Relaxed structures: CdS

In CdS, every Cd atom was replaced by Mg or Zn. Each began in the structure of CdS, and the atoms and the lattice relaxed within its symmetry.

MgS (R3m), relaxed in r2SCAN+D3(BJ)-ATM:
{"group": "R3m", "cell": {"a": 4.003, "c": 29.065}, "sites": [["Mg", "3a", 0, 0, 0.2216], ["Mg", "3a", 0, 0, 0.4441], ["Mg", "3a", 0, 0, 0.9999], ["S", "3a", 0, 0, 0.0839], ["S", "3a", 0, 0, 0.3059], ["S", "3a", 0, 0, 0.5282]]}

ZnS (R3m), relaxed in r2SCAN+D3(BJ)-ATM:
{"group": "R3m", "cell": {"a": 3.793, "c": 27.971}, "sites": [["S", "3a", 0, 0, 0.4721], ["S", "3a", 0, 0, 0.6945], ["S", "3a", 0, 0, 0.9167], ["Zn", "3a", 0, 0, 0.5554], ["Zn", "3a", 0, 0, 0.7776], ["Zn", "3a", 0, 0, 0.9999]]}
